Monoclinic CuAg3Hg2Si2Se4Te4 from first principles

This crystal was built from Cu2HgSiSe2Te2 (Fmm2) by rearranging the Cu and Hg atoms into a pattern of space group Aem2, then replacing 75% of the Cu by Ag in an ordered pattern.

r2SCAN: meta-GGA DFT (VASP), gave the structure
HSE06: hybrid DFT (VASP), at the r2SCAN geometry
PBEsol: plane-wave DFT (VASP), relaxed for itself

Computing times, on virtual CPUs of a shared AMD EPYC server
Method | k-points | One run
r2SCAN (VASP) | 4×4×3 | 6 min on 16 CPUs
PBEsol (VASP) | 4×4×3 | 3.3 min on 8 CPUs
HSE06 (VASP) | 2×2×2 | 3.6 min on 16 CPUs
One run is the wall time to compute the 16-atom cell from scratch, at fixed geometry with those k-points, plus any analysis of its bands, orbitals and charges, which differs between methods.

Spin-orbit coupling is left out of the properties listed below, though the crystal holds Hg and Te. Optical values are for the mean permittivity over polarisations, from direct transitions, broadened by 0.1 eV or more, and lack excitons, local fields and phonons. They have a k-mesh of their own (6×6×4), which can leave them a few per cent off. For HSE06 they come from the transitions of r2SCAN, all moved by the difference between the direct gaps, which can jump by a few tenths of an eV where that gap changes its k-point or its bands. The onset of absorption is not the band gap. In tests on known crystals, it was typically 23% too low in PBEsol and 8% too low in r2SCAN, but 9% too high with the hybrid HSE06.

The crystal is monoclinic (C2). Its primitive cell in extended XYZ format, in Å:
16
Lattice="-0.0475 4.3972 -5.7292 -0.0475 4.3972 5.7292 8.8092 -0.0942 0" pbc="T T T"
Si 4.376 4.269 3.089
Si 8.743 4.384 -2.64
Cu 2.131 6.572 -0.017
Hg 6.583 2.128 0.156
Hg 6.536 6.525 0.194
Ag 2.179 2.175 -0.316
Ag 4.106 4.272 -2.665
Ag 0.204 4.475 3.064
Se 2.535 4.192 4.44
Se 6.73 4.329 -1.514
Se 6.388 4.324 4.215
Se 1.775 4.555 -1.289
Te 4.134 6.332 1.596
Te 0.121 2.111 1.602
Te 4.236 2.24 1.602
Te 0.128 6.813 1.596

At 0 K, the machine-learned potential MACE-MPA-0+D3(BJ) finds a vibration that is very soft or unstable. Its r2SCAN energy of mixing from Cu2HgSiSe2Te2 and Ag2HgSiSe2Te2 in the Aem2 structure is −8 meV/atom.

Method | Band gap (eV) | Formation energy (eV/atom) | Volume per atom (Å³) | Onset of strong absorption (10 per μm), in eV
r2SCAN | 0.63 | −0.223 | 27.74 | 1.63
HSE06 | 1.22 | n/a | n/a | 2.13
PBEsol | 0.23 | −0.143 | 26.94 | 1.34

In r2SCAN the gap is direct in this ordered cell; the valence edge is mainly Cu d, Se p and Te p.